Relaxed structures: InGa5P6

Biaxial strain was applied to InGa5P6 in the (001) plane. Positive strain is tensile. Indices refer to the conventional cell of the ordered crystal (Cm). On the cubic axes of the simpler crystal in which Ga and In aren't told apart, (001) is of the type {511}. The atoms and the rest of the lattice relaxed, so that the only stress is the imposed one.

InGa5P6 (Cm), relaxed in PBE:
{"group": "Cm", "cell": {"a": 20.516, "b": 3.946, "c": 6.841, "beta": 109.44}, "sites": [["Ga", "2a", 0.0013, 0, 0.999], ["Ga", "2a", 0.0018, 0.5, 0.5043], ["Ga", "2a", 0.1648, 0, 0.8289], ["Ga", "2a", 0.1651, 0.5, 0.3345], ["Ga", "2a", 0.3336, 0, 0.6669], ["In", "2a", 0.3327, 0.5, 0.1652], ["P", "2a", 0.0408, 0.5, 0.2091], ["P", "2a", 0.0423, 0, 0.7075], ["P", "2a", 0.2014, 0.5, 0.0351], ["P", "2a", 0.2086, 0, 0.5417], ["P", "2a", 0.3774, 0.5, 0.863], ["P", "2a", 0.3796, 0, 0.3947]]}

InGa5P6 (Cm), relaxed in r2SCAN+D3(BJ)-ATM:
{"group": "Cm", "cell": {"a": 20.252, "b": 3.893, "c": 6.753, "beta": 109.43}, "sites": [["Ga", "2a", 0.1664, 0.5, 0.3331], ["Ga", "2a", 0.3349, 0, 0.6653], ["Ga", "2a", 0.3351, 0.5, 0.1713], ["Ga", "2a", 0.4981, 0, 0.4956], ["Ga", "2a", 0.4985, 0.5, 0.001], ["In", "2a", 0.1674, 0, 0.8351], ["P", "2a", 0.1202, 0.5, 0.6048], ["P", "2a", 0.1224, 0, 0.1372], ["P", "2a", 0.2913, 0.5, 0.4583], ["P", "2a", 0.2988, 0, 0.965], ["P", "2a", 0.4576, 0.5, 0.2925], ["P", "2a", 0.4592, 0, 0.7908]]}

InGa5P6 (Cm), -1.5% biaxial strain in the (001) plane, relaxed in PBE:
12
Lattice="-3.8868 0.0006 -0.0004 0.0003 2.2252 -6.522 1.9437 -10.1042 -0.0307" pbc="T T T"
P 0 -3.89 -6.311
In 0 -1.517 -5.456
P 0 -7.524 -5.185
Ga 0 -5.283 -4.365
P -1.943 -1.088 -3.951
Ga 0 -8.96 -3.263
P -1.943 -4.871 -3.01
Ga -1.943 -2.621 -2.184
P -1.943 -8.599 -1.934
Ga -1.943 -6.384 -1.139
P 0 -2.175 -0.9
Ga -1.943 -10.07 -0.038

InGa5P6 (Cm), +1.5% biaxial strain in the (001) plane, relaxed in PBE:
12
Lattice="-4.0052 0.0006 -0.0004 0.0003 2.3328 -6.3798 2.0029 -10.4119 0.0317" pbc="T T T"
P 0 -3.964 -6.136
In 0 -1.541 -5.314
P 0 -7.711 -5.018
Ga 0 -5.422 -4.222
P -2.002 -1.09 -3.859
Ga 0 -9.221 -3.132
P -2.002 -4.996 -2.903
Ga -2.002 -2.684 -2.114
P -2.002 -8.847 -1.84
Ga -2.002 -6.584 -1.069
P 0 -2.229 -0.867
Ga -2.002 -10.383 0.025

InGa5P6 (Cm), +3% biaxial strain in the (001) plane, relaxed in PBE:
12
Lattice="-4.0644 0.0006 -0.0004 0.0004 2.3894 -6.3101 2.0325 -10.5658 0.0688" pbc="T T T"
P 0.001 -3.999 -6.046
In 0 -1.55 -5.242
P 0.001 -7.803 -4.93
Ga 0 -5.489 -4.148
P -2.032 -1.089 -3.811
Ga 0 -9.349 -3.062
P -2.032 -5.058 -2.846
Ga -2.032 -2.715 -2.078
P -2.032 -8.97 -1.788
Ga -2.032 -6.683 -1.031
P 0 -2.257 -0.848
Ga -2.032 -10.538 0.061

InGa5P6 (Cm), +3% biaxial strain in the (001) plane, relaxed in r2SCAN+D3(BJ)-ATM:
12
Lattice="-4.0093 0.0006 -0.0004 0.0004 2.3589 -6.2234 2.0049 -10.4262 0.0697" pbc="T T T"
P 0.001 -3.951 -5.963
In 0 -1.532 -5.173
P 0.001 -7.699 -4.861
Ga 0 -5.418 -4.087
P -2.004 -1.072 -3.756
Ga 0 -9.224 -3.018
P -2.004 -4.989 -2.805
Ga -2.004 -2.679 -2.048
P -2.004 -8.85 -1.763
Ga -2.004 -6.595 -1.016
P 0 -2.223 -0.837
Ga -2.004 -10.397 0.062

InGa5P6 (Cm), +3% biaxial strain in the (001) plane, other dimensions held, relaxed in PBE:
12
Lattice="-4.0644 0.0006 -0.0003 0.0005 2.348 -6.4497 2.0325 -10.5658 0.0011" pbc="T T T"
P 0.001 -4.035 -6.223
In 0 -1.581 -5.377
P 0.001 -7.838 -5.102
Ga 0.001 -5.515 -4.291
P -2.032 -1.116 -3.913
Ga 0 -9.369 -3.197
P -2.032 -5.078 -2.954
Ga -2.032 -2.727 -2.147
P -2.032 -8.983 -1.888
Ga -2.032 -6.689 -1.101
P 0 -2.267 -0.882
Ga -2.032 -10.541 -0.006
